Relaxed structures: InBN2

In InBN2, one In atom in 8 was replaced by Cd or Pb. All runs used one cell of 32 atoms, in which the atoms and the lattice relaxed.

Cd substituting for In in InBN2 (P-4m2), 1 in 8, spin-polarized, relaxed in PBE (VASP):
{"group": "I-42m", "cell": {"a": 8.263, "c": 9.518}, "sites": [["B", "16j", 0.0018, 0.2495, 0.2518], ["Cd", "2a", 0, 0, 0], ["In", "2b", 0, 0, 0.5], ["In", "4c", 0, 0.5, 0], ["In", "8i", 0.2436, 0.2436, 0.9999], ["N", "8i", 0.1249, 0.1249, 0.1728], ["N", "8i", 0.127, 0.127, 0.6606], ["N", "16j", 0.1223, 0.3728, 0.8362]]}

Pb substituting for In in InBN2 (P-4m2), 1 in 8, spin-polarized, relaxed in PBE (VASP):
{"group": "I-42m", "cell": {"a": 8.355, "c": 9.491}, "sites": [["B", "16j", 0.0026, 0.2513, 0.2521], ["In", "2b", 0, 0, 0.5], ["In", "4c", 0, 0.5, 0], ["In", "8i", 0.2497, 0.2497, 0], ["N", "8i", 0.125, 0.125, 0.6623], ["N", "8i", 0.1306, 0.1306, 0.1737], ["N", "16j", 0.122, 0.3734, 0.8366], ["Pb", "2a", 0, 0, 0]]}
